Computed properties of Cd3Zn3SeSTe4 (P1)

This crystal was modelled from Cd3Hg3S2Te4 (Pm; itself made from HgTe by substitution) by replacing Hg by Zn, then making a 2 + 2 superlattice of S and Se (010) planes (on the ordered crystal's own axes).

r2SCAN: meta-GGA DFT (VASP), gave the structure
PBE0@PBE: hybrid DFT (GPAW), at the r2SCAN geometry

Computing times, on virtual CPUs of a shared Intel Xeon server
Method | k-points | One run
r2SCAN (VASP) | 3×2×2 | not given
GLLB-SC (GPAW) | 3×2×2 | 2.9 min on 8 CPUs
PBE0@PBE (GPAW) | 2×1×1 | 1.8 min on 6 CPUs
One run is the wall time to compute the 24-atom cell from scratch, at fixed geometry with those k-points, plus any analysis of its bands, orbitals and charges, which differs between methods.

Spin-orbit coupling is left out of the properties listed below, though the crystal holds Te. The formation energy's elemental references include the S8 molecule.

The crystal is triclinic (P1). Its primitive cell in extended XYZ format, in Å:
24
Lattice="-0.021 7.5543 0.0015 0.002 0.0017 8.6907 10.6117 0.0129 0.0024" pbc="T T T"
Se 4.558 1.104 2.152
Se 4.191 5.173 4.36
S 4.57 1.085 6.546
S 4.221 5.19 8.676
Cd 10.578 3.825 2.168
Cd 10.524 3.824 6.523
Cd 6.768 5.131 0.009
Cd 6.82 5.124 4.339
Cd 3.813 2.533 8.631
Cd 3.803 2.441 4.412
Te 7.781 3.684 2.163
Te 7.728 3.669 6.53
Te 7.995 0.09 8.686
Te 8.007 0.096 4.365
Te 1.005 2.432 8.676
Te 0.989 2.427 4.356
Te 0.954 6.418 2.162
Te 0.977 6.401 6.527
Zn 0.033 0.011 8.671
Zn 0.049 0.006 4.36
Zn 3.614 6.299 2.084
Zn 3.647 6.384 6.606
Zn 7.007 1.187 2.181
Zn 6.916 1.172 6.529

Property | r2SCAN | PBE0@PBE
Band gap (eV) | 0.74 | 1.86
Formation energy (eV/atom) | −0.604 | n/a
Volume per atom (Å³) | 29.03 | n/a
Harmonic-mean electron mass (m_e) | 0.117 | n/a

In r2SCAN the gap is direct in this ordered cell; the valence edge is mainly Te p. PBEsol in the program VASP disagrees on the formation energy, giving −0.430 eV/atom.

At 0 K, the machine-learned potential PET-MAD-S 1.6 finds no imaginary vibration at the zone centre.